Relaxed structures: ScBiAl2O6

Hydrostatic pressure was applied to ScBiAl2O6. The atoms and the lattice relaxed at each pressure.

ScBiAl2O6 (I-42m), at 2.5 GPa, relaxed in LDA (VASP):
{"group": "I-42m", "cell": {"a": 5.118, "c": 7.381}, "sites": [["Al", "4d", 0, 0.5, 0.25], ["Bi", "2b", 0, 0, 0.5], ["O", "4c", 0, 0.5, 0], ["O", "8i", 0.1837, 0.1837, 0.7717], ["Sc", "2a", 0, 0, 0]]}

ScBiAl2O6 (I-42m), at 5 GPa, relaxed in LDA (VASP):
{"group": "I-42m", "cell": {"a": 5.096, "c": 7.366}, "sites": [["Al", "4d", 0, 0.5, 0.25], ["Bi", "2b", 0, 0, 0.5], ["O", "4c", 0, 0.5, 0], ["O", "8i", 0.1839, 0.1839, 0.7717], ["Sc", "2a", 0, 0, 0]]}

ScBiAl2O6 (I-42m), at 7.5 GPa, relaxed in LDA (VASP):
{"group": "I-42m", "cell": {"a": 5.075, "c": 7.35}, "sites": [["Al", "4d", 0, 0.5, 0.25], ["Bi", "2b", 0, 0, 0.5], ["O", "4c", 0, 0.5, 0], ["O", "8i", 0.184, 0.184, 0.7717], ["Sc", "2a", 0, 0, 0]]}

ScBiAl2O6 (I-42m), at 10 GPa, relaxed in LDA (VASP):
{"group": "I-42m", "cell": {"a": 5.057, "c": 7.334}, "sites": [["Al", "4d", 0, 0.5, 0.25], ["Bi", "2b", 0, 0, 0.5], ["O", "4c", 0, 0.5, 0], ["O", "8i", 0.1842, 0.1842, 0.7717], ["Sc", "2a", 0, 0, 0]]}
